Hexagonal RhAl3 from first principles

This crystal was modelled from CoAl3 (P-6m2; itself made from Al by substitution) by replacing Co by Rh.

The geometry is from PBEsol (Quantum ESPRESSO, 45 Ry cutoff) under symmetry constraints. Values from the machine-learned potential PET-OMat-S follow a separate relaxation.

Computing times, on virtual CPUs of a shared server
Method | k-points | One run
PBEsol (Quantum ESPRESSO) | 17×17×5 | 1.7 min on 2 CPUs
r2SCAN (VASP) | 17×17×5 | not given
PET-OMat-S | n/a | under 1 s on 1 CPU
One run is the wall time to compute the 4-atom cell from scratch, at fixed geometry with those k-points, plus any analysis of its bands, orbitals and charges, which differs between methods.

The density of states is a broadened average over interpolated bands, and can be 20% or more from the value at the Fermi level itself. The Fermi velocity is from interpolated bands, which at times puts it 10 to 20% too low.

Property | PBEsol | PET-OMat-S
Formation energy (eV/atom) | −0.374 | −0.374
Volume per atom (Å³) | 15.15 | 15.54
Bulk modulus (GPa) | n/a | 103
Density of states at E_F (states/eV per atom) | 0.48 | n/a
Mean Fermi velocity (10⁵ m/s) | 5.3 | n/a

It has no band gap in PBEsol.

At 0 K, PET-OMat-S finds no imaginary vibration in a supercell of 64 atoms.

The crystal is hexagonal (P-6m2). Its primitive cell in extended XYZ format, in Å:
4
Lattice="2.9034 0 0 -1.4517 2.5145 0 0 0 8.299" pbc="T T T"
Al 1.452 0.838 0
Al 0 1.676 6.031
Al 0 1.676 2.268
Rh 1.452 0.838 4.15